Crystal record: CaLa2Ag2Al7 (R3m)

This crystal was built from Ca3Ag2Al7 (R-3m) by replacing 66.7% of the Ca by La in an ordered pattern.

How was it computed?
VASP relaxed the cell in r2SCAN, with PBE PAW potentials (Al, Ca_sv, Ag, La), a 450 eV cutoff, Gaussian smearing of 0.1 eV. That geometry also served for the hybrid HSE06 (VASP). A copy was also relaxed with the machine-learned potential PET-OMAD-S.

Computing times, on virtual CPUs of a shared Intel Xeon server
Method | k-points | One run
r2SCAN (VASP) | 7×7×7 | not given
r2SCAN (GPAW) | 7×7×7 | 11 min on 8 CPUs
r2SCAN-L (VASP) | 7×7×7 | not given
r2SCAN+rVV10 (VASP) | 7×7×7 | not given
HSE06 (VASP) | 6×6×6 | not given
PET-OMAD-S | n/a | under 1 s on 1 CPU
One run is the wall time to compute the 12-atom cell from scratch, at fixed geometry with those k-points, plus any analysis of its bands, orbitals and charges, which differs between methods. HSE06 (VASP) takes its exact exchange from every second k-point along each axis.

HSE06 tends to make a metal's bands too wide and its moments too large, so a GGA is often nearer to measurement. The density of states is a broadened average over interpolated bands, and can be 20% or more from the value at the Fermi level itself.

Where are the atoms?
data_CaLa2Ag2Al7
_symmetry_space_group_name_H-M 'R3m'
_symmetry_Int_Tables_number 160
_cell_length_a 5.668
_cell_length_b 5.668
_cell_length_c 26.942
_cell_angle_alpha 90
_cell_angle_beta 90
_cell_angle_gamma 120
loop_
_atom_site_label
_atom_site_fract_x
_atom_site_fract_y
_atom_site_fract_z
Al1 0 0 0.5003
Al2 0.1629 0.3258 0.2512
Al3 0.5032 0.0063 0.0813
La1 0 0 0.0022
Ca1 0 0 0.8584
La2 0 0 0.1434
Ag1 0 0 0.6629
Ag2 0 0 0.3351

What does the calculation predict?
Property | r2SCAN | HSE06 | PET-OMAD-S
Formation energy (eV/atom) | −0.446 | n/a | −0.382
Volume per atom (Å³) | 20.82 | n/a | 20.32
Bulk modulus (GPa) | n/a | n/a | 69
Density of states within 0.4 eV of E_F (states/eV per atom) | 0.40 | 0.34 | n/a

It has no band gap in r2SCAN. It has none in HSE06 either.

What is known of its stability?
At 0 K, PET-OMAD-S finds no imaginary vibration in a supercell of 48 atoms. Its r2SCAN energy of mixing from Ca3Ag2Al7 and La3Ag2Al7 in the R-3m structure is +4 meV/atom.